Relaxed structures: Ag6ZnIn

One point defect at a time was put into Ag6ZnIn: Zn vacancy; In vacancy; Zn-on-In antisite. The perfect cell has 32 atoms. Its lattice was held, and the atoms relaxed.

A neutral Zn vacancy in Ag6ZnIn (P4/mmm), 32-atom cell, relaxed in PBE (VASP):
{"group": "I4/mmm", "cell": {"a": 8.347, "c": 16.566}, "sites": [["Ag", "8f", 0.25, 0.25, 0.25], ["Ag", "8h", 0.2478, 0.2478, 0.5], ["Ag", "16n", 0, 0.2489, 0.1176], ["Ag", "16n", 0, 0.2499, 0.3793], ["In", "4d", 0, 0.5, 0.25], ["In", "4e", 0, 0, 0.2471], ["Zn", "2b", 0, 0, 0.5], ["Zn", "4c", 0, 0.5, 0]]}

A neutral In vacancy in Ag6ZnIn (P4/mmm), 32-atom cell, relaxed in PBE (VASP):
{"group": "I4/mmm", "cell": {"a": 8.347, "c": 16.566}, "sites": [["Ag", "8f", 0.25, 0.25, 0.25], ["Ag", "8h", 0.2427, 0.2427, 0], ["Ag", "16n", 0, 0.2466, 0.1284], ["Ag", "16n", 0, 0.25, 0.3705], ["In", "2b", 0, 0, 0.5], ["In", "4c", 0, 0.5, 0], ["Zn", "4d", 0, 0.5, 0.25], ["Zn", "4e", 0, 0, 0.247]]}

A neutral Zn-on-In antisite in Ag6ZnIn (P4/mmm), 32-atom cell, relaxed in PBE (VASP):
{"group": "I4/mmm", "cell": {"a": 8.347, "c": 16.566}, "sites": [["Ag", "8f", 0.25, 0.25, 0.25], ["Ag", "8h", 0.2442, 0.2442, 0], ["Ag", "16n", 0, 0.2462, 0.1285], ["Ag", "16n", 0, 0.2506, 0.3704], ["In", "2b", 0, 0, 0.5], ["In", "4c", 0, 0.5, 0], ["Zn", "2a", 0, 0, 0], ["Zn", "4d", 0, 0.5, 0.25], ["Zn", "4e", 0, 0, 0.2499]]}
